Relaxed structures: Co2PtNi4

Films of Co2PtNi4 with (100) faces were cut to different thicknesses. Each has the bulk's composition, and bare surfaces. Indices refer to the conventional cell of the ordered crystal (Imm2). The in-plane lattice was held at the bulk's, and all atoms relaxed.

The (100) surface of Co2PtNi4 (Imm2), 3.8 Å film, spin-polarized, relaxed in PBEsol:
21
Lattice="3.4971 0 0 0 17.632 0 0 0 15.5391" pbc="T T F"
Pt 1.749 1.261 6.442
Ni 1.749 3.798 6.619
Ni 1.749 6.264 6.635
Ni 1.749 8.681 6.601
Co 1.749 11.463 6.642
Ni 1.749 13.893 6.62
Co 1.749 16.35 6.654
Co 0 2.571 7.77
Ni 0 5.02 7.77
Co 0 7.489 7.77
Pt 0 10.058 7.77
Ni 0 12.679 7.77
Ni 0 15.115 7.77
Ni 0 17.598 7.77
Ni 1.749 3.798 8.92
Ni 1.749 6.264 8.904
Ni 1.749 8.681 8.938
Co 1.749 11.463 8.897
Ni 1.749 13.893 8.919
Co 1.749 16.35 8.885
Pt 1.749 1.261 9.097

The (100) surface of Co2PtNi4 (Imm2), 3.8 Å film, spin-polarized, relaxed in r2SCAN:
21
Lattice="3.544 0 0 0 17.7039 0 0 0 15.5391" pbc="T T F"
Pt 1.772 1.267 6.392
Ni 1.772 3.805 6.623
Ni 1.772 6.266 6.634
Ni 1.772 8.692 6.607
Co 1.772 11.492 6.609
Ni 1.772 13.984 6.642
Co 1.772 16.45 6.657
Ni 0 0.008 7.77
Co 0 2.543 7.77
Ni 0 5.027 7.77
Co 0 7.512 7.77
Pt 0 10.099 7.77
Ni 0 12.763 7.77
Ni 0 15.177 7.77
Ni 1.772 3.805 8.917
Ni 1.772 6.266 8.905
Ni 1.772 8.692 8.932
Co 1.772 11.492 8.93
Ni 1.772 13.984 8.897
Co 1.772 16.45 8.882
Pt 1.772 1.267 9.147

The (100) surface of Co2PtNi4 (Imm2), 5.1 Å film, spin-polarized, relaxed in PBEsol:
28
Lattice="3.4971 0 0 0 17.632 0 0 0 16.8086" pbc="T T F"
Ni 1.749 8.606 6.494
Pt 1.749 1.257 6.586
Co 1.749 11.529 6.579
Ni 1.749 3.778 6.713
Ni 1.749 6.231 6.657
Ni 1.749 13.932 6.658
Co 1.749 16.359 6.791
Pt 0 10.075 7.448
Co 0 7.495 7.66
Ni 0 12.677 7.681
Co 0 2.577 7.827
Ni 0 5.028 7.769
Ni 0 15.12 7.76
Ni 0 17.576 7.838
Ni 1.749 6.304 9.048
Ni 1.749 8.76 8.971
Co 1.749 11.393 8.982
Ni 1.749 13.844 9.04
Ni 1.749 3.861 9.128
Co 1.749 16.311 9.148
Pt 1.749 1.259 9.36
Co 0 7.543 10.018
Ni 0 12.594 10.096
Co 0 2.713 10.23
Ni 0 5.116 10.151
Pt 0 10.073 10.223
Ni 0 15.047 10.151
Ni 0 17.422 10.315

The (100) surface of Co2PtNi4 (Imm2), 5.1 Å film, spin-polarized, relaxed in r2SCAN:
28
Lattice="3.544 0 0 0 17.7039 0 0 0 16.8086" pbc="T T F"
Ni 1.772 8.619 6.491
Co 1.772 11.559 6.525
Pt 1.772 1.268 6.562
Ni 1.772 14.009 6.611
Ni 1.772 3.818 6.739
Ni 1.772 6.236 6.681
Co 1.772 16.439 6.78
Pt 0 10.113 7.434
Ni 0 12.733 7.618
Co 0 7.54 7.671
Ni 0 15.158 7.703
Co 0 2.574 7.815
Ni 0 5.051 7.797
Ni 0 17.662 7.791
Ni 1.772 8.81 9.017
Co 1.772 11.426 8.994
Ni 1.772 13.903 9.012
Ni 1.772 6.306 9.106
Co 1.772 16.392 9.137
Ni 1.772 3.881 9.19
Pt 1.772 1.262 9.374
Co 0 7.587 10.029
Ni 0 12.67 10.07
Ni 0 15.088 10.128
Ni 0 5.157 10.198
Pt 0 10.12 10.246
Co 0 2.707 10.284
Ni 0 17.471 10.318

The (100) surface of Co2PtNi4 (Imm2), 6.3 Å film, spin-polarized, relaxed in PBEsol:
35
Lattice="3.4971 0 0 0 17.632 0 0 0 18.0781" pbc="T T F"
Pt 1.749 1.26 6.45
Ni 1.749 8.647 6.617
Ni 1.749 3.823 6.664
Ni 1.749 6.272 6.7
Co 1.749 11.497 6.651
Ni 1.749 13.888 6.685
Co 1.749 16.302 6.694
Pt 0 10.083 7.62
Co 0 2.615 7.731
Ni 0 17.53 7.691
Ni 0 5.045 7.783
Co 0 7.502 7.784
Ni 0 12.661 7.765
Ni 0 15.103 7.771
Pt 1.749 1.261 9.039
Ni 1.749 3.834 9.039
Ni 1.749 6.288 9.039
Ni 1.749 8.744 9.039
Co 1.749 11.402 9.039
Ni 1.749 13.868 9.039
Co 1.749 16.337 9.039
Co 0 2.615 10.347
Ni 0 5.045 10.296
Co 0 7.502 10.294
Ni 0 12.661 10.313
Ni 0 15.103 10.307
Ni 0 17.53 10.387
Pt 0 10.083 10.459
Ni 1.749 3.823 11.414
Ni 1.749 6.272 11.379
Co 1.749 11.497 11.427
Ni 1.749 13.888 11.394
Co 1.749 16.302 11.384
Ni 1.749 8.647 11.461
Pt 1.749 1.26 11.628

The (100) surface of Co2PtNi4 (Imm2), 6.3 Å film, spin-polarized, relaxed in r2SCAN:
35
Lattice="3.544 0 0 0 17.7039 0 0 0 18.0781" pbc="T T F"
Pt 1.772 1.27 6.43
Ni 1.772 3.841 6.646
Ni 1.772 8.642 6.638
Co 1.772 11.547 6.639
Ni 1.772 6.271 6.684
Ni 1.772 13.971 6.678
Co 1.772 16.376 6.708
Pt 0 10.114 7.606
Co 0 2.617 7.731
Ni 0 17.614 7.678
Ni 0 5.057 7.769
Co 0 7.519 7.787
Ni 0 12.735 7.754
Ni 0 15.17 7.771
Pt 1.772 1.277 9.039
Ni 1.772 3.866 9.039
Ni 1.772 6.286 9.039
Ni 1.772 8.754 9.039
Co 1.772 11.469 9.039
Ni 1.772 13.957 9.039
Co 1.772 16.425 9.039
Co 0 2.617 10.347
Ni 0 5.057 10.309
Co 0 7.519 10.292
Ni 0 12.735 10.324
Ni 0 15.17 10.308
Ni 0 17.614 10.4
Pt 0 10.114 10.472
Ni 1.772 3.841 11.432
Ni 1.772 6.271 11.394
Ni 1.772 8.642 11.44
Co 1.772 11.547 11.44
Ni 1.772 13.971 11.401
Co 1.772 16.376 11.37
Pt 1.772 1.27 11.648
